Relaxed structures: MgRh2In

The amount of Ag in MgRh2In was varied, by putting it in place of one Mg atom in cells of 32 and 16 atoms. In each cell the atoms and the lattice relaxed.

MgRh2In (Fm-3m), relaxed in r2SCAN+rVV10 (VASP):
{"group": "Fm-3m", "cell": {"a": 6.283}, "sites": [["In", "4b", 0, 0, 0.5], ["Mg", "4a", 0, 0, 0], ["Rh", "8c", 0.25, 0.25, 0.25]]}

MgRh2In (Fm-3m), relaxed in OFR2 (VASP):
{"group": "Fm-3m", "cell": {"a": 6.267}, "sites": [["In", "4b", 0, 0, 0.5], ["Mg", "4a", 0, 0, 0], ["Rh", "8c", 0.25, 0.25, 0.25]]}

Ag substituting for Mg in MgRh2In (Fm-3m), 12.5% Ag, relaxed in r2SCAN (VASP):
{"group": "Fm-3m", "cell": {"a": 12.606}, "sites": [["Ag", "4a", 0, 0, 0], ["In", "8c", 0.25, 0.25, 0.25], ["In", "24e", 0, 0, 0.2493], ["Mg", "4b", 0, 0, 0.5], ["Mg", "24d", 0, 0.25, 0.25], ["Rh", "32f", 0.1248, 0.1248, 0.3752], ["Rh", "32f", 0.126, 0.126, 0.126]]}

Ag substituting for Mg in MgRh2In (Fm-3m), 12.5% Ag, relaxed in PBEsol (VASP):
{"group": "Fm-3m", "cell": {"a": 12.546}, "sites": [["Ag", "4a", 0, 0, 0], ["In", "8c", 0.25, 0.25, 0.25], ["In", "24e", 0, 0, 0.2494], ["Mg", "4b", 0, 0, 0.5], ["Mg", "24d", 0, 0.25, 0.25], ["Rh", "32f", 0.1249, 0.1249, 0.3751], ["Rh", "32f", 0.1256, 0.1256, 0.1256]]}

Ag substituting for Mg in MgRh2In (Fm-3m), 12.5% Ag, relaxed in OFR2 (VASP):
{"group": "Fm-3m", "cell": {"a": 12.543}, "sites": [["Ag", "4a", 0, 0, 0], ["In", "8c", 0.25, 0.25, 0.25], ["In", "24e", 0, 0, 0.2494], ["Mg", "4b", 0, 0, 0.5], ["Mg", "24d", 0, 0.25, 0.25], ["Rh", "32f", 0.1248, 0.1248, 0.3752], ["Rh", "32f", 0.1258, 0.1258, 0.1258]]}

Ag substituting for Mg in MgRh2In (Fm-3m), 25% Ag, relaxed in r2SCAN (VASP):
{"group": "Pm-3m", "cell": {"a": 6.311}, "sites": [["Ag", "1a", 0, 0, 0], ["In", "1b", 0.5, 0.5, 0.5], ["In", "3d", 0, 0, 0.5], ["Mg", "3c", 0, 0.5, 0.5], ["Rh", "8g", 0.2518, 0.2518, 0.2518]]}

Ag substituting for Mg in MgRh2In (Fm-3m), 25% Ag, relaxed in PBEsol (VASP):
{"group": "Pm-3m", "cell": {"a": 6.278}, "sites": [["Ag", "1a", 0, 0, 0], ["In", "1b", 0.5, 0.5, 0.5], ["In", "3d", 0, 0, 0.5], ["Mg", "3c", 0, 0.5, 0.5], ["Rh", "8g", 0.2511, 0.2511, 0.2511]]}

Ag substituting for Mg in MgRh2In (Fm-3m), 25% Ag, relaxed in r2SCAN+rVV10 (VASP):
{"group": "Pm-3m", "cell": {"a": 6.295}, "sites": [["Ag", "1a", 0, 0, 0], ["In", "1b", 0.5, 0.5, 0.5], ["In", "3d", 0, 0, 0.5], ["Mg", "3c", 0, 0.5, 0.5], ["Rh", "8g", 0.2517, 0.2517, 0.2517]]}

Ag substituting for Mg in MgRh2In (Fm-3m), 25% Ag, relaxed in OFR2 (VASP):
{"group": "Pm-3m", "cell": {"a": 6.278}, "sites": [["Ag", "1a", 0, 0, 0], ["In", "1b", 0.5, 0.5, 0.5], ["In", "3d", 0, 0, 0.5], ["Mg", "3c", 0, 0.5, 0.5], ["Rh", "8g", 0.2514, 0.2514, 0.2514]]}
